Relaxed structures: GeSi5

In GeSi5, one Ge atom in 4 was replaced by C, P or Sb. All runs used one cell of 24 atoms, in which the atoms and the lattice relaxed.

GeSi5 (P-1), relaxed in PBEsol (GPAW):
{"group": "P-1", "cell": {"a": 3.877, "b": 6.716, "c": 10.232, "alpha": 109.15, "beta": 100.91, "gamma": 90.0}, "sites": [["Ge", "2i", 0.4353, 0.4352, 0.871], ["Si", "2i", 0.0626, 0.0622, 0.1251], ["Si", "2i", 0.1058, 0.4336, 0.2111], ["Si", "2i", 0.2294, 0.5614, 0.4586], ["Si", "2i", 0.27, 0.9353, 0.54], ["Si", "2i", 0.3946, 0.0562, 0.7893]]}

C substituting for Ge in GeSi5 (P-1), 1 in 4, relaxed in PBEsol (GPAW):
24
Lattice="-2.2014 -3.805 6.2157 2.2019 -3.8104 -6.2188 7.6696 1.9059 6.2053" pbc="T T T"
Si 2.496 -3.848 -1.445
Si 4.698 -3.842 -0.678
Si 1.078 -3.8 0.376
Si 5.116 -1.967 0.672
Si 7.334 -2.163 1.545
Si 1.477 -5.71 1.647
Si 1.394 -1.901 1.67
Si 3.66 -5.712 2.446
Si 3.601 -1.906 2.468
C 7.624 -3.814 2.696
Ge -0.272 -1.906 3.398
Ge 0.035 -5.684 3.518
Si 4.102 -3.809 3.721
Si 3.998 0 3.758
Si 6.383 -3.808 4.308
Si 6.191 -0.003 4.55
Si 0.425 -3.746 4.812
Si 2.699 -3.786 5.609
Si 6.568 -5.709 5.81
Si 6.552 -1.912 5.819
Si -1.086 -3.807 6.581
Si 2.988 -1.85 6.908
Si 5.153 -1.643 7.771
Ge 5.427 -3.8 8.894

P substituting for Ge in GeSi5 (P-1), 1 in 4, relaxed in PBEsol (GPAW):
24
Lattice="-2.2497 -3.879 6.296 2.2343 -3.8531 -6.2855 7.7654 1.9401 6.2579" pbc="T T T"
Si 2.576 -3.855 -1.408
Si 4.797 -3.868 -0.673
Si 8.905 -1.93 -0.418
Si 1.105 -3.869 0.399
Si 5.156 -1.943 0.633
Si 7.383 -1.942 1.386
Si 1.5 -5.798 1.675
Si 1.483 -1.932 1.658
Si 3.701 -5.799 2.483
Si 3.691 -1.927 2.481
P 7.715 -3.85 2.713
Ge 7.743 0.014 2.738
Ge -0.011 -1.945 3.535
Ge 0.029 -5.798 3.551
Si 4.056 -3.862 3.776
Si 4.041 0.004 3.785
Si 6.267 -3.864 4.582
Si 6.243 0.003 4.593
Si 0.374 -3.873 4.9
Si 2.617 -3.857 5.647
Si 6.661 -1.914 5.872
Si -1.128 -3.874 6.686
Si 2.942 -1.913 6.939
Si 5.156 -1.911 7.687

Sb substituting for Ge in GeSi5 (P-1), 1 in 4, relaxed in PBEsol (GPAW):
24
Lattice="-2.2746 -3.9135 6.3677 2.2497 -3.8785 -6.3552 7.8397 1.9629 6.3286" pbc="T T T"
Si 2.637 -3.852 -1.389
Si 4.864 -3.875 -0.659
Si 8.989 -1.94 -0.426
Si 1.118 -3.9 0.405
Si 5.202 -1.925 0.63
Si 7.43 -1.806 1.308
Si 1.511 -5.84 1.696
Si 1.551 -1.944 1.661
Si 3.73 -5.84 2.513
Si 3.757 -1.939 2.504
Sb 7.799 -3.871 2.76
Ge 7.817 0.022 2.781
Ge 0.022 -5.852 3.583
Ge 0.19 -1.95 3.639
Si 4.028 -3.889 3.833
Si 4.074 0.009 3.828
Si 6.291 0.007 4.64
Si 6.191 -3.888 4.763
Si 0.354 -3.929 4.963
Si 2.571 -3.903 5.699
Si 6.723 -1.921 5.939
Si -1.149 -3.904 6.767
Si 2.921 -1.954 6.985
Si 5.155 -2.065 7.671
